Relaxed structures: HgZn3S3Se

The amount of Ag in HgZn3S3Se was varied, by putting it in place of one Hg atom (next to 4 S) in cells of 64 and 32 atoms. In each cell the atoms and the lattice relaxed.

HgZn3S3Se (P3m1), relaxed in r2SCAN+D3(BJ)-ATM:
{"group": "P3m1", "cell": {"a": 3.917, "c": 26.0}, "sites": [["Hg", "1a", 0, 0, 0.8668], ["Hg", "1b", "1/3", "2/3", 0.0059], ["S", "1b", "1/3", "2/3", 0.1651], ["S", "1b", "1/3", "2/3", 0.4093], ["S", "1b", "1/3", "2/3", 0.6439], ["S", "1b", "1/3", "2/3", 0.9099], ["S", "1c", "2/3", "1/3", 0.0485], ["S", "1c", "2/3", "1/3", 0.5264], ["Se", "1a", 0, 0, 0.2877], ["Se", "1a", 0, 0, 0.7663], ["Zn", "1a", 0, 0, 0.3815], ["Zn", "1b", "1/3", "2/3", 0.254], ["Zn", "1b", "1/3", "2/3", 0.4986], ["Zn", "1b", "1/3", "2/3", 0.7329], ["Zn", "1c", "2/3", "1/3", 0.1375], ["Zn", "1c", "2/3", "1/3", 0.6158]]}

HgZn3S3Se (P3m1), relaxed in HSE12:
{"group": "P3m1", "cell": {"a": 3.956, "c": 26.075}, "sites": [["Hg", "1a", 0, 0, 0.8686], ["Hg", "1b", "1/3", "2/3", 0.0059], ["S", "1b", "1/3", "2/3", 0.1636], ["S", "1b", "1/3", "2/3", 0.4091], ["S", "1b", "1/3", "2/3", 0.6449], ["S", "1b", "1/3", "2/3", 0.9094], ["S", "1c", "2/3", "1/3", 0.0461], ["S", "1c", "2/3", "1/3", 0.5268], ["Se", "1a", 0, 0, 0.2868], ["Se", "1a", 0, 0, 0.7679], ["Zn", "1a", 0, 0, 0.3812], ["Zn", "1b", "1/3", "2/3", 0.2533], ["Zn", "1b", "1/3", "2/3", 0.499], ["Zn", "1b", "1/3", "2/3", 0.7347], ["Zn", "1c", "2/3", "1/3", 0.1359], ["Zn", "1c", "2/3", "1/3", 0.6168]]}

Ag substituting for Hg (next to 4 S) in HgZn3S3Se (P3m1), 12.5% Ag, spin-polarized, relaxed in r2SCAN:
{"group": "P3m1", "cell": {"a": 7.849, "c": 26.085}, "sites": [["Ag", "1a", 0, 0, 0.0066], ["Hg", "1b", "1/3", "2/3", 0.8695], ["Hg", "3d", 0.0046, 0.5023, 0.0064], ["Hg", "3d", 0.3249, 0.1625, 0.8669], ["S", "1a", 0, 0, 0.1644], ["S", "1a", 0, 0, 0.4092], ["S", "1a", 0, 0, 0.6439], ["S", "1a", 0, 0, 0.9123], ["S", "1c", "2/3", "1/3", 0.0476], ["S", "1c", "2/3", "1/3", 0.5266], ["S", "3d", 0.0003, 0.5002, 0.6442], ["S", "3d", 0.1634, 0.3267, 0.0475], ["S", "3d", 0.1667, 0.3334, 0.5264], ["S", "3d", 0.5, 0, 0.1646], ["S", "3d", 0.5, 0.0001, 0.4092], ["S", "3d", 0.502, 0.0039, 0.9102], ["Se", "1b", "1/3", "2/3", 0.2874], ["Se", "1b", "1/3", "2/3", 0.7679], ["Se", "3d", 0.3332, 0.1666, 0.2874], ["Se", "3d", 0.3336, 0.1668, 0.7664], ["Zn", "1a", 0, 0, 0.2533], ["Zn", "1a", 0, 0, 0.4985], ["Zn", "1a", 0, 0, 0.733], ["Zn", "1b", "1/3", "2/3", 0.3813], ["Zn", "1c", "2/3", "1/3", 0.1368], ["Zn", "1c", "2/3", "1/3", 0.6162], ["Zn", "3d", 0.0017, 0.5009, 0.7334], ["Zn", "3d", 0.1667, 0.3334, 0.6159], ["Zn", "3d", 0.1671, 0.3342, 0.1365], ["Zn", "3d", 0.3333, 0.1666, 0.3813], ["Zn", "3d", 0.5, 0.0001, 0.2536], ["Zn", "3d", 0.5001, 0.0001, 0.4985]]}

Ag substituting for Hg (next to 4 S) in HgZn3S3Se (P3m1), 12.5% Ag, spin-polarized, relaxed in PBEsol:
{"group": "P3m1", "cell": {"a": 7.8, "c": 25.874}, "sites": [["Ag", "1a", 0, 0, 0.0066], ["Hg", "1b", "1/3", "2/3", 0.87], ["Hg", "3d", 0.005, 0.5025, 0.0066], ["Hg", "3d", 0.3249, 0.1624, 0.8677], ["S", "1a", 0, 0, 0.1638], ["S", "1a", 0, 0, 0.4091], ["S", "1a", 0, 0, 0.6441], ["S", "1a", 0, 0, 0.913], ["S", "1c", "2/3", "1/3", 0.0469], ["S", "1c", "2/3", "1/3", 0.5266], ["S", "3d", 0.0001, 0.5, 0.164], ["S", "3d", 0.0003, 0.5001, 0.6444], ["S", "3d", 0.1626, 0.3251, 0.0467], ["S", "3d", 0.1667, 0.3334, 0.5264], ["S", "3d", 0.5, 0.0001, 0.4091], ["S", "3d", 0.5018, 0.0037, 0.9103], ["Se", "1b", "1/3", "2/3", 0.2871], ["Se", "1b", "1/3", "2/3", 0.7684], ["Se", "3d", 0.3332, 0.1666, 0.2871], ["Se", "3d", 0.3335, 0.1667, 0.7671], ["Zn", "1a", 0, 0, 0.2529], ["Zn", "1a", 0, 0, 0.4987], ["Zn", "1a", 0, 0, 0.7334], ["Zn", "1b", "1/3", "2/3", 0.3814], ["Zn", "1c", "2/3", "1/3", 0.1364], ["Zn", "1c", "2/3", "1/3", 0.6165], ["Zn", "3d", 0.0015, 0.5008, 0.7337], ["Zn", "3d", 0.1667, 0.3335, 0.6162], ["Zn", "3d", 0.167, 0.3341, 0.136], ["Zn", "3d", 0.3333, 0.1666, 0.3813], ["Zn", "3d", 0.5, 0.0001, 0.2532], ["Zn", "3d", 0.5001, 0.0001, 0.4987]]}

Ag substituting for Hg (next to 4 S) in HgZn3S3Se (P3m1), 12.5% Ag, spin-polarized, relaxed in r2SCAN+D3(BJ)-ATM:
{"group": "P3m1", "cell": {"a": 7.815, "c": 26.001}, "sites": [["Ag", "1a", 0, 0, 0.0066], ["Hg", "1b", "1/3", "2/3", 0.8695], ["Hg", "3d", 0.0046, 0.5023, 0.0063], ["Hg", "3d", 0.3246, 0.1623, 0.8666], ["S", "1a", 0, 0, 0.1645], ["S", "1a", 0, 0, 0.4092], ["S", "1a", 0, 0, 0.6438], ["S", "1a", 0, 0, 0.9125], ["S", "1c", "2/3", "1/3", 0.0478], ["S", "1c", "2/3", "1/3", 0.5266], ["S", "3d", 0.0004, 0.5002, 0.6442], ["S", "3d", 0.1633, 0.3267, 0.0477], ["S", "3d", 0.1667, 0.3334, 0.5264], ["S", "3d", 0.5, 0, 0.1647], ["S", "3d", 0.5, 0.0001, 0.4092], ["S", "3d", 0.5021, 0.0042, 0.9102], ["Se", "1b", "1/3", "2/3", 0.2875], ["Se", "1b", "1/3", "2/3", 0.768], ["Se", "3d", 0.3332, 0.1666, 0.2875], ["Se", "3d", 0.3336, 0.1668, 0.7663], ["Zn", "1a", 0, 0, 0.2534], ["Zn", "1a", 0, 0, 0.4985], ["Zn", "1a", 0, 0, 0.7329], ["Zn", "1b", "1/3", "2/3", 0.3814], ["Zn", "1c", "2/3", "1/3", 0.1369], ["Zn", "1c", "2/3", "1/3", 0.6161], ["Zn", "3d", 0.0019, 0.5009, 0.7333], ["Zn", "3d", 0.1667, 0.3335, 0.6158], ["Zn", "3d", 0.1671, 0.3342, 0.1366], ["Zn", "3d", 0.3333, 0.1666, 0.3813], ["Zn", "3d", 0.5, 0.0001, 0.2537], ["Zn", "3d", 0.5001, 0.0001, 0.4985]]}

Ag substituting for Hg (next to 4 S) in HgZn3S3Se (P3m1), 25% Ag, spin-polarized, relaxed in r2SCAN:
32
Lattice="3.9164 0 0 -1.9582 -3.3917 0 0 0 -52.1787" pbc="T T T"
S 0 0 -49.911
Hg 1.958 -1.131 -48.786
Se 1.958 -1.131 -46.138
Zn 0 0 -45.263
S 0 0 -42.931
Zn 0 -2.261 -42.2
S 0 -2.261 -39.858
Zn 0 0 -39.134
S 0 0 -36.797
Zn 1.958 -1.131 -36.073
Se 1.958 -1.131 -33.616
Zn 0 0 -32.736
S 0 0 -30.408
Zn 0 -2.261 -29.686
S 0 -2.261 -27.357
Hg 0 0 -26.236
S 0 0 -23.732
Hg 1.958 -1.131 -22.596
Se 1.958 -1.131 -19.975
Zn 0 0 -19.094
S 0 0 -16.774
Zn 0 -2.261 -16.029
S 0 -2.261 -13.699
Zn 0 0 -12.961
S 0 0 -10.635
Zn 1.958 -1.131 -9.898
Se 1.958 -1.131 -7.453
Zn 0 0 -6.563
S 0 0 -4.249
Zn 0 -2.261 -3.501
S 0 -2.261 -1.193
Ag 0 0 -0.242

Ag substituting for Hg (next to 4 S) in HgZn3S3Se (P3m1), 25% Ag, spin-polarized, relaxed in PBEsol:
32
Lattice="3.8906 0 0 -1.9453 -3.3694 0 0 0 -51.7661" pbc="T T T"
S 0 0 -49.538
Hg 1.945 -1.123 -48.429
Se 1.945 -1.123 -45.802
Zn 0 0 -44.92
S 0 0 -42.603
Zn 0 -2.246 -41.88
S 0 -2.246 -39.551
Zn 0 0 -38.834
S 0 0 -36.51
Zn 1.945 -1.123 -35.795
Se 1.945 -1.123 -33.351
Zn 0 0 -32.471
S 0 0 -30.158
Zn 0 -2.246 -29.445
S 0 -2.246 -27.127
Hg 0 0 -26.026
S 0 0 -23.546
Hg 1.945 -1.123 -22.428
Se 1.945 -1.123 -19.829
Zn 0 0 -18.946
S 0 0 -16.64
Zn 0 -2.246 -15.903
S 0 -2.246 -13.585
Zn 0 0 -12.854
S 0 0 -10.542
Zn 1.945 -1.123 -9.812
Se 1.945 -1.123 -7.38
Zn 0 0 -6.489
S 0 0 -4.19
Zn 0 -2.246 -3.448
S 0 -2.246 -1.153
Ag 0 0 -0.245

Ag substituting for Hg (next to 4 S) in HgZn3S3Se (P3m1), 25% Ag, spin-polarized, relaxed in r2SCAN+D3(BJ)-ATM:
32
Lattice="3.8993 0 0 -1.9497 -3.3769 0 0 0 -52.0067" pbc="T T T"
S 0 0 -49.751
Hg 1.95 -1.126 -48.619
Se 1.95 -1.126 -45.986
Zn 0 0 -45.11
S 0 0 -42.788
Zn 0 -2.251 -42.06
S 0 -2.251 -39.727
Zn 0 0 -39.006
S 0 0 -36.677
Zn 1.95 -1.126 -35.956
Se 1.95 -1.126 -33.509
Zn 0 0 -32.63
S 0 0 -30.311
Zn 0 -2.251 -29.594
S 0 -2.251 -27.272
Hg 0 0 -26.149
S 0 0 -23.657
Hg 1.95 -1.126 -22.517
Se 1.95 -1.126 -19.909
Zn 0 0 -19.028
S 0 0 -16.716
Zn 0 -2.251 -15.975
S 0 -2.251 -13.653
Zn 0 0 -12.918
S 0 0 -10.6
Zn 1.95 -1.126 -9.866
Se 1.95 -1.126 -7.431
Zn 0 0 -6.54
S 0 0 -4.234
Zn 0 -2.251 -3.489
S 0 -2.251 -1.189
Ag 0 0 -0.236
